Crystal record: K2Pb2Se3 (C2/m)

This crystal was derived from Li2Sn2Se3 (C2/m) by replacing Sn by Pb, then replacing Li by K.

Method
Structure relaxed by r2SCAN in our DFT code. Also run on that structure: the hybrid HSE06 (VASP). Relaxed separately: PBEsol (our DFT code).

Computing times, on virtual CPUs of a shared AMD EPYC server
Method | k-points | One run
r2SCAN (our DFT code) | 6×6×4 | 72 s on 1 CPU
PBEsol (our DFT code) | 6×6×4 | 33 s on 1 CPU
TM (VASP) | 6×6×4 | not given
DD-PBE0 (VASP) | 4×4×2 | not given
HSE06 (VASP) | 4×4×2 | not given
One run is the wall time to compute the 7-atom cell from scratch, at fixed geometry with those k-points, plus any analysis of its bands, orbitals and charges, which differs between methods. One run of DD-PBE0 (VASP) leaves out the run for its permittivity.

An atom moved by 1.0 Å as the cell relaxed, so its bonds may not be those that it was built with. The cell's proportions changed by 50% as it relaxed. Spin-orbit coupling is left out of the properties listed below, though the crystal holds Pb.

Properties
Property | r2SCAN | HSE06 | PBEsol
Band gap (eV) | 1.46 | 1.82 | 1.23
Formation energy (eV/atom) | −0.922 | n/a | −0.742
Volume per atom (Å³) | 37.47 | n/a | 36.35
Bulk modulus (GPa) | n/a | n/a | 20
Harmonic-mean electron mass (m_e) | 0.677 | n/a | 0.715
Mean electronic permittivity | 6.06 | n/a | 7.00

In r2SCAN the gap is indirect; the valence edge is mainly Se p. Local-orbital BLYP in the program SIESTA disagrees on the harmonic-mean electron mass, giving 0.308 m_e.

Stability
At 0 K, r2SCAN finds a vibration that is very soft or unstable, though PBEsol finds no imaginary vibration at the zone centre.

Structure
data_K2Pb2Se3
_symmetry_space_group_name_H-M 'C2/m'
_symmetry_Int_Tables_number 12
_cell_length_a 14.723
_cell_length_b 4.515
_cell_length_c 8.128
_cell_angle_alpha 90
_cell_angle_beta 103.89
_cell_angle_gamma 90
loop_
_atom_site_label
_atom_site_fract_x
_atom_site_fract_y
_atom_site_fract_z
K1 0.141 0 0.3608
Se1 0 0 0
Se2 0.7633 0 0.2317
Pb1 0.3701 0 0.0793

K has 4 Se at 3.16 to 3.27 Å; Pb has 5 Se at 2.81 to 3.17 Å.